Orthorhombic TaRh5 from first principles

The starting structure is a calculated one from the Alexandria database (agm002235450).

How was it computed?
Structure relaxed by r2SCAN in our DFT code. Relaxed separately: the hybrid HSE06 (our DFT code) and PBEsol (our DFT code).

Computing times, on virtual CPUs of a shared AMD EPYC server
Method | k-points | One run
r2SCAN (our DFT code) | 10×10×9 | 68 s on 1 CPU
r2SCAN (VASP) | 10×10×9 | not given
PBEsol (our DFT code) | 10×10×9 | 49 s on 1 CPU
r2SCAN+SOC (VASP) | 10×10×9 | not given
r2SCAN+rVV10 (our DFT code) | 10×10×9 | 39 s on 1 CPU
HSE06 (our DFT code) | 8×8×7 | 32 s on 6 CPUs
RPA@r2SCAN (VASP) | n/a | not given
PBEsol+DMFT (w2dynamics) | 10×10×10 | not given
One run is the wall time to compute the 6-atom cell from scratch, at fixed geometry with those k-points, plus any analysis of its bands, orbitals and charges, which differs between methods. The RPA's time for a cell covers about twenty starts of its program, on the primitive cell and several k-meshes, which count as one run. DMFT's k-points and times are for primitive cells, which can have fewer atoms, and one run covers its bands and all the iterations of its loop.

HSE06 tends to make a metal's bands too wide and its moments too large, so a GGA is often nearer to measurement. The density of states is a broadened average over interpolated bands, and can be 20% or more from the value at the Fermi level itself.

Where are the atoms?
data_TaRh5
_symmetry_space_group_name_H-M 'Cmmm'
_symmetry_Int_Tables_number 65
_cell_length_a 3.849
_cell_length_b 11.503
_cell_length_c 3.861
_cell_angle_alpha 90
_cell_angle_beta 90
_cell_angle_gamma 90
loop_
_atom_site_label
_atom_site_fract_x
_atom_site_fract_y
_atom_site_fract_z
Rh1 0 0.5 0.5
Rh2 0 0.3374 0
Rh3 0 0.168 0.5
Ta1 0 0 0

What does the calculation predict?
Formation energy (eV/atom): r2SCAN gives −0.419, HSE06 gives −0.531, PBEsol gives −0.393
Volume per atom (Å³): r2SCAN gives 14.25, HSE06 gives 14.07, PBEsol gives 14.03
Bulk modulus (GPa): HSE06 gives 284, PBEsol gives 287
Density of states at E_F (states/eV per atom): r2SCAN gives 0.75, HSE06 gives 0.49, PBEsol gives 0.81
Shear modulus (GPa): HSE06 gives 161, PBEsol gives 159
Debye temperature from elasticity (K): HSE06 gives 471, PBEsol gives 467

It has no band gap in r2SCAN, and the states at the Fermi level are mainly Rh d. It has none in HSE06 either. Dynamical mean-field theory (PBEsol+DMFT in w2dynamics; U = 4.5 eV and J = 0.67 eV on Rh d) describes the paramagnet at 600 K. Such results depend on U and J. The paramagnet is a Fermi liquid. It has a mass enhancement of 1.2 and no large unscreened d moment.

What is known of its stability?
At 0 K, r2SCAN finds no imaginary vibration at the zone centre. The RPA's numerical error is about 5 meV per atom in a crystal with a clear gap and 15 in one without, or at times three times that, so it doesn't resolve smaller differences. In RPA@r2SCAN (VASP), at the r2SCAN geometry, this crystal's formation energy from the elements is −0.397 eV/atom.